Relaxed structures: BiVO4

Biaxial strain was applied to BiVO4 in the (001) plane. Positive strain is tensile. The atoms and the rest of the lattice relaxed, so that the only stress is the imposed one.

BiVO4 (I41/a), -2% biaxial strain in the (001) plane, relaxed in r2SCAN (our DFT code):
{"group": "I4_1/a", "origin": 2, "cell": {"a": 5.019, "c": 11.886}, "sites": [["Bi", "4b", 0, 0.25, 0.625], ["O", "16f", 0.1396, 0.4985, 0.7968], ["V", "4a", 0, 0.25, 0.125]]}

BiVO4 (I41/a), -2% biaxial strain in the (001) plane, relaxed in PBEsol (our DFT code):
{"group": "I4_1/a", "origin": 2, "cell": {"a": 5.005, "c": 11.844}, "sites": [["Bi", "4b", 0, 0.25, 0.625], ["O", "16f", 0.1396, 0.4978, 0.7963], ["V", "4a", 0, 0.25, 0.125]]}

BiVO4 (I41/a), -2% biaxial strain in the (001) plane, relaxed in SG4 (VASP):
{"group": "I4_1/a", "origin": 2, "cell": {"a": 5.009, "c": 11.84}, "sites": [["Bi", "4b", 0, 0.25, 0.625], ["O", "16f", 0.1397, 0.4974, 0.7962], ["V", "4a", 0, 0.25, 0.125]]}

BiVO4 (I41/a), -2% biaxial strain in the (001) plane, relaxed in r2SCAN+D3(BJ)-ATM (our DFT code):
{"group": "I4_1/a", "origin": 2, "cell": {"a": 5.009, "c": 11.845}, "sites": [["Bi", "4a", 0, 0.25, 0.125], ["O", "16f", 0.1398, 0.0016, 0.2965], ["V", "4b", 0, 0.25, 0.625]]}

BiVO4 (I41/a), -1% biaxial strain in the (001) plane, relaxed in r2SCAN (our DFT code):
{"group": "I4_1/a", "origin": 2, "cell": {"a": 5.07, "c": 11.751}, "sites": [["Bi", "4b", 0, 0.25, 0.625], ["O", "16f", 0.1395, 0.4998, 0.7966], ["V", "4a", 0, 0.25, 0.125]]}

BiVO4 (I41/a), -1% biaxial strain in the (001) plane, relaxed in PBEsol (our DFT code):
{"group": "I4_1/a", "origin": 2, "cell": {"a": 5.056, "c": 11.706}, "sites": [["Bi", "4a", 0, 0.25, 0.125], ["O", "16f", 0.1398, 0.4991, 0.2961], ["V", "4b", 0, 0.25, 0.625]]}

BiVO4 (I41/a), -1% biaxial strain in the (001) plane, relaxed in SG4 (VASP):
{"group": "I4_1/a", "origin": 2, "cell": {"a": 5.06, "c": 11.706}, "sites": [["Bi", "4b", 0, 0.25, 0.625], ["O", "16f", 0.1399, 0.4988, 0.796], ["V", "4a", 0, 0.25, 0.125]]}

BiVO4 (I41/a), -1% biaxial strain in the (001) plane, relaxed in r2SCAN+D3(BJ)-ATM (our DFT code):
{"group": "I4_1/a", "origin": 2, "cell": {"a": 5.06, "c": 11.711}, "sites": [["Bi", "4b", 0, 0.25, 0.625], ["O", "16f", 0.1398, 0.4997, 0.7963], ["V", "4a", 0, 0.25, 0.125]]}

BiVO4 (I41/a), +1% biaxial strain in the (001) plane, relaxed in r2SCAN (our DFT code):
{"group": "I4_1/a", "origin": 2, "cell": {"a": 5.173, "c": 11.497}, "sites": [["Bi", "4b", 0, 0.25, 0.625], ["O", "16f", 0.1384, 0.0023, 0.2041], ["V", "4a", 0, 0.25, 0.125]]}

BiVO4 (I41/a), +1% biaxial strain in the (001) plane, relaxed in PBEsol (our DFT code):
{"group": "I4_1/a", "origin": 2, "cell": {"a": 5.158, "c": 11.452}, "sites": [["Bi", "4a", 0, 0.25, 0.125], ["O", "16f", 0.1393, 0.4981, 0.7045], ["V", "4b", 0, 0.25, 0.625]]}

BiVO4 (I41/a), +1% biaxial strain in the (001) plane, relaxed in SG4 (VASP):
{"group": "I4_1/a", "origin": 2, "cell": {"a": 5.162, "c": 11.453}, "sites": [["Bi", "4a", 0, 0.25, 0.125], ["O", "16f", 0.1394, 0.0015, 0.7046], ["V", "4b", 0, 0.25, 0.625]]}

BiVO4 (I41/a), +1% biaxial strain in the (001) plane, relaxed in r2SCAN+D3(BJ)-ATM (our DFT code):
{"group": "I4_1/a", "origin": 2, "cell": {"a": 5.162, "c": 11.459}, "sites": [["Bi", "4a", 0, 0.25, 0.125], ["O", "16f", 0.1389, 0.0023, 0.7043], ["V", "4b", 0, 0.25, 0.625]]}

BiVO4 (I41/a), +2% biaxial strain in the (001) plane, relaxed in r2SCAN (our DFT code):
{"group": "I4_1/a", "origin": 2, "cell": {"a": 5.224, "c": 11.377}, "sites": [["Bi", "4a", 0, 0.25, 0.125], ["O", "16f", 0.1372, 0.4964, 0.7045], ["V", "4b", 0, 0.25, 0.625]]}

BiVO4 (I41/a), +2% biaxial strain in the (001) plane, relaxed in PBEsol (our DFT code):
{"group": "I4_1/a", "origin": 2, "cell": {"a": 5.21, "c": 11.331}, "sites": [["Bi", "4a", 0, 0.25, 0.125], ["O", "16f", 0.1385, 0.4968, 0.7049], ["V", "4b", 0, 0.25, 0.625]]}

BiVO4 (I41/a), +2% biaxial strain in the (001) plane, relaxed in SG4 (VASP):
{"group": "I4_1/a", "origin": 2, "cell": {"a": 5.213, "c": 11.333}, "sites": [["Bi", "4a", 0, 0.25, 0.125], ["O", "16f", 0.1385, 0.0028, 0.7049], ["V", "4b", 0, 0.25, 0.625]]}

BiVO4 (I41/a), +2% biaxial strain in the (001) plane, relaxed in r2SCAN+D3(BJ)-ATM (our DFT code):
{"group": "I4_1/a", "origin": 2, "cell": {"a": 5.213, "c": 11.34}, "sites": [["Bi", "4a", 0, 0.25, 0.125], ["O", "16f", 0.1379, 0.4964, 0.7048], ["V", "4b", 0, 0.25, 0.625]]}

BiVO4 (I41/a), +2% biaxial strain in the (001) plane, other dimensions held, relaxed in r2SCAN (our DFT code):
{"group": "I4_1/a", "origin": 2, "cell": {"a": 5.224, "c": 11.621}, "sites": [["Bi", "4a", 0, 0.25, 0.125], ["O", "16f", 0.1362, 0.4972, 0.7032], ["V", "4b", 0, 0.25, 0.625]]}

BiVO4 (I41/a), +2% biaxial strain in the (001) plane, other dimensions held, relaxed in PBEsol (our DFT code):
{"group": "I4_1/a", "origin": 2, "cell": {"a": 5.21, "c": 11.576}, "sites": [["Bi", "4a", 0, 0.25, 0.125], ["O", "16f", 0.1369, 0.4978, 0.7036], ["V", "4b", 0, 0.25, 0.625]]}

BiVO4 (I41/a), +2% biaxial strain in the (001) plane, other dimensions held, relaxed in SG4 (VASP):
{"group": "I4_1/a", "origin": 2, "cell": {"a": 5.213, "c": 11.577}, "sites": [["Bi", "4a", 0, 0.25, 0.125], ["O", "16f", 0.137, 0.0019, 0.7037], ["V", "4b", 0, 0.25, 0.625]]}

BiVO4 (I41/a), +2% biaxial strain in the (001) plane, other dimensions held, relaxed in r2SCAN+D3(BJ)-ATM (our DFT code):
{"group": "I4_1/a", "origin": 2, "cell": {"a": 5.213, "c": 11.582}, "sites": [["Bi", "4a", 0, 0.25, 0.125], ["O", "16f", 0.1366, 0.4973, 0.7035], ["V", "4b", 0, 0.25, 0.625]]}
